Relaxed structures: Ge3SiO8

A uniaxial stress strained Ge3SiO8 along [100]. Positive strain is tensile. Indices refer to the conventional cell of the ordered crystal (P2). The atoms and the rest of the lattice relaxed, so that the only stress is the imposed one.

Ge3SiO8 (P2), +1.5% uniaxial strain along [100], relaxed in PBE (VASP):
{"group": "P2", "cell": {"a": 4.374, "b": 5.31, "c": 4.743, "beta": 90.77}, "sites": [["Ge", "1b", 0, 0.155, 0.5], ["Ge", "1c", 0.5, 0.3398, 0], ["Ge", "1d", 0.5, 0.6657, 0.5], ["O", "2e", 0.2238, 0.8842, 0.6864], ["O", "2e", 0.2264, 0.104, 0.1669], ["O", "2e", 0.2569, 0.6222, 0.1639], ["O", "2e", 0.2726, 0.3869, 0.6678], ["Si", "1a", 0, 0.8448, 0]]}

Ge3SiO8 (P2), +3% uniaxial strain along [100], relaxed in PBE (VASP):
{"group": "P2", "cell": {"a": 4.438, "b": 5.29, "c": 4.728, "beta": 90.82}, "sites": [["Ge", "1b", 0, 0.1567, 0.5], ["Ge", "1c", 0.5, 0.338, 0], ["Ge", "1d", 0.5, 0.6673, 0.5], ["O", "2e", 0.2222, 0.8843, 0.6867], ["O", "2e", 0.2249, 0.104, 0.1672], ["O", "2e", 0.2578, 0.6218, 0.1643], ["O", "2e", 0.2742, 0.387, 0.6678], ["Si", "1a", 0, 0.8436, 0]]}

Ge3SiO8 (P2), +4.5% uniaxial strain along [100], relaxed in PBE (VASP):
{"group": "P2", "cell": {"a": 4.503, "b": 5.272, "c": 4.714, "beta": 90.86}, "sites": [["Ge", "1b", 0, 0.1582, 0.5], ["Ge", "1c", 0.5, 0.3364, 0], ["Ge", "1d", 0.5, 0.6688, 0.5], ["O", "2e", 0.2206, 0.8843, 0.6869], ["O", "2e", 0.2234, 0.1041, 0.1676], ["O", "2e", 0.2588, 0.6216, 0.1647], ["O", "2e", 0.2759, 0.3869, 0.6679], ["Si", "1a", 0, 0.8427, 0]]}

Ge3SiO8 (P2), +4.5% uniaxial strain along [100], other dimensions held, relaxed in PBE (VASP):
{"group": "P2", "cell": {"a": 4.503, "b": 5.331, "c": 4.76, "beta": 90.76}, "sites": [["Ge", "1b", 0, 0.1559, 0.5], ["Ge", "1c", 0.5, 0.3384, 0], ["Ge", "1d", 0.5, 0.6666, 0.5], ["O", "2e", 0.2202, 0.8837, 0.6871], ["O", "2e", 0.223, 0.1048, 0.1675], ["O", "2e", 0.2593, 0.6229, 0.1647], ["O", "2e", 0.276, 0.3861, 0.6683], ["Si", "1a", 0, 0.8442, 0]]}
